Computed properties of In2Ga2As3Sb (R3m)

The starting structure is that of GaAs (F-43m), with 1/2 of the Ga replaced by In and 1/4 of the As replaced by Sb in one ordered arrangement.

Structure relaxed by PBE in the program VASP. Relaxed separately: the machine-learned potential MACE-MPA-0.

Computing times, on virtual CPUs of a shared server
Method | k-points | One run
PBE (VASP) | 9×9×9 | 2.6 min on 4 CPUs
MACE-MPA-0 | n/a | under 1 s on 1 CPU
One run is the wall time to compute the 8-atom cell from scratch, at fixed geometry with those k-points, plus any analysis of its bands, orbitals and charges, which differs between methods.

The density of states is a broadened average over interpolated bands, and can be 20% or more from the value at the Fermi level itself. The orbitals' densities at the program's own Fermi level add up to more than the PBE density of states. Two such values in three are over 10% too low, and some by half.

The crystal is trigonal (R3m). Its primitive cell in extended XYZ format, in Å:
8
Lattice="-2.1539 3.7307 0 4.3079 0 0 -2.1539 -1.2436 -14.0827" pbc="T T T"
Ga 0 0 -0.062
Ga 0 0 -10.512
As 0 0 -2.546
As 0 2.487 -6.149
As -2.154 1.244 -9.769
In 0 2.487 -3.479
In -2.154 1.244 -7.085
Sb 0 0 -13.208

Property | PBE | MACE-MPA-0
Formation energy (eV/atom) | −0.226 | −0.228
Bulk modulus (GPa) | n/a | 51
Density of states within 0.4 eV of E_F (states/eV per atom) | 0.04 | n/a

At 0 K, MACE-MPA-0 finds no imaginary vibration in a supercell of 32 atoms.